Computed properties of Na4SbVAs4 (I222)

The starting structure is that of K2GeAs2 (Ibam), with Ge replaced by equal parts of Sb and V and K replaced by Na in one ordered arrangement.

Method
VASP relaxed the cell in PBE, with PBE PAW potentials (Na_pv, V_sv, As, Sb), a 500 eV cutoff, Gaussian smearing of 0.02 eV. A copy was also relaxed with the machine-learned potential PET-MAD-S 1.6.

Computing times, on virtual CPUs of a shared server
Method | k-points | One run
PBE (VASP) | 6×6×6 | 3.9 min on 2 CPUs
PET-MAD-S 1.6 | n/a | under 1 s on 1 CPU
One run is the wall time to compute the 10-atom cell from scratch, at fixed geometry with those k-points, plus any analysis of its bands, orbitals and charges, which differs between methods.

In PBE, the valence edge lies off the points of symmetry and was only roughly located, which at times puts the hole mass 10% or more off.

Structure
The crystal is orthorhombic (I222). Its primitive cell in extended XYZ format, in Å:
10
Lattice="-3.4981 3.2918 6.0101 3.4981 -3.2918 6.0101 3.4981 3.2918 -6.0101" pbc="T T T"
Na -1.895 2.266 4.27
Na 1.604 1.026 1.74
Na 1.895 2.266 7.75
Na 5.393 1.026 -1.74
V 0 3.292 0
As 2.034 -1.317 7.333
As 2.034 1.317 4.687
As 1.465 1.975 -1.323
As 1.465 4.609 1.323
Sb 0 0 6.01

Properties
Band gap (eV): PBE gives 0.91
Formation energy (eV/atom): PBE gives −0.338, PET-MAD-S 1.6 gives −0.413
Volume per atom (Å³): PBE gives 27.68, PET-MAD-S 1.6 gives 26.80
Bulk modulus (GPa): PBE gives 26
Harmonic-mean electron mass (m_e): PBE gives 1.313
Harmonic-mean hole mass (m_e): PBE gives 1.55
Shear modulus (GPa): PBE gives 9
Debye temperature from elasticity (K): PBE gives 183

In PBE the gap is indirect; the valence edge is mainly As p; the conduction edge is mainly V d.

Stability
At 0 K, PBE finds no imaginary vibration at the zone centre, though PET-MAD-S 1.6 finds it unstable, with imaginary vibration at the zone centre (down to 38i cm⁻¹).